Computed properties of La2Ti4Pd3Rh (Amm2)

La2Ti4Pd3Rh was modelled from LaTi2Rh2 (I4/mmm) by replacing 75% of the Rh by Pd in an ordered pattern.

How was it computed?
r2SCAN: meta-GGA DFT (our DFT code), gave the structure
HSE06: hybrid DFT (our DFT code), relaxed for itself
PBEsol: plane-wave DFT (our DFT code), relaxed for itself

Computing times, on virtual CPUs of a shared AMD EPYC server
Method | k-points | One run
r2SCAN (our DFT code) | 6×5×6 | 1.9 min on 1 CPU
PBEsol (our DFT code) | 6×5×6 | 70 s on 1 CPU
TPSS (VASP) | 6×5×6 | not given
HSE06 (our DFT code) | 6×5×6 | 81 s on 8 CPUs
One run is the wall time to compute the 10-atom cell from scratch, at fixed geometry with those k-points, plus any analysis of its bands, orbitals and charges, which differs between methods.

HSE06 tends to make a metal's bands too wide and its moments too large, so a GGA is often nearer to measurement. The density of states is a broadened average over interpolated bands, and can be 20% or more from the value at the Fermi level itself.

Where are the atoms?
data_La2Ti4Pd3Rh
_symmetry_space_group_name_H-M 'Amm2'
_symmetry_Int_Tables_number 38
_cell_length_a 6.245
_cell_length_b 6.227
_cell_length_c 10.584
_cell_angle_alpha 90
_cell_angle_beta 90
_cell_angle_gamma 90
loop_
_atom_site_label
_atom_site_fract_x
_atom_site_fract_y
_atom_site_fract_z
Ti1 0.254 0.2529 0.2517
Pd1 0.5 0 0.1243
Pd2 0 0 0.6275
Pd3 0 0 0.3735
Rh1 0.5 0 0.8664
La1 0 0 0.0005
La2 0.5 0 0.501

What is known of its stability?
At 0 K, r2SCAN finds no imaginary vibration at the zone centre. Its r2SCAN energy of mixing from LaTi2Rh2 and LaTi2Pd2 in the I4/mmm structure is −12 meV/atom.

What does the calculation predict?
Property | r2SCAN | HSE06 | PBEsol
Formation energy (eV/atom) | −0.532 | −0.583 | −0.489
Volume per atom (Å³) | 20.58 | 20.49 | 19.95
Bulk modulus (GPa) | n/a | n/a | 113
Density of states within 0.4 eV of E_F (states/eV per atom) | 0.89 | 0.69 | 0.94
Shear modulus (GPa) | n/a | n/a | 34

It has no band gap in r2SCAN, and the states at the Fermi level are mainly Ti d and La d. It has none in HSE06 either. The machine-learned potential PET-MAD-S 1.6 disagrees on the shear modulus, giving 18 GPa.